Relaxed structures: Au5Sn

Biaxial strain was applied to Au5Sn in the (0001) plane. Positive strain is tensile. The atoms and the rest of the lattice relaxed, so that the only stress is the imposed one.

Au5Sn (R32), -0.75% biaxial strain in the (0001) plane, relaxed in PBE (VASP):
{"group": "R32", "cell": {"a": 5.124, "c": 14.873}, "sites": [["Au", "6c", 0, 0, 0.3291], ["Au", "9e", 0, 0.672, 0.5], ["Sn", "3a", 0, 0, 0]]}

Au5Sn (R32), -1.5% biaxial strain in the (0001) plane, relaxed in PBE (VASP):
{"group": "R32", "cell": {"a": 5.085, "c": 15.001}, "sites": [["Au", "6c", 0, 0, 0.3292], ["Au", "9e", 0, 0.671, 0.5], ["Sn", "3a", 0, 0, 0]]}

Au5Sn (R32), -2.25% biaxial strain in the (0001) plane, relaxed in PBE (VASP):
{"group": "R32", "cell": {"a": 5.047, "c": 15.138}, "sites": [["Au", "6c", 0, 0, 0.3295], ["Au", "9e", 0, 0.6701, 0.5], ["Sn", "3a", 0, 0, 0]]}

Au5Sn (R32), -2.25% biaxial strain in the (0001) plane, other dimensions held, relaxed in PBE (VASP):
{"group": "R32", "cell": {"a": 5.047, "c": 14.745}, "sites": [["Au", "6c", 0, 0, 0.33], ["Au", "9e", 0, 0.6706, 0.5], ["Sn", "3a", 0, 0, 0]]}
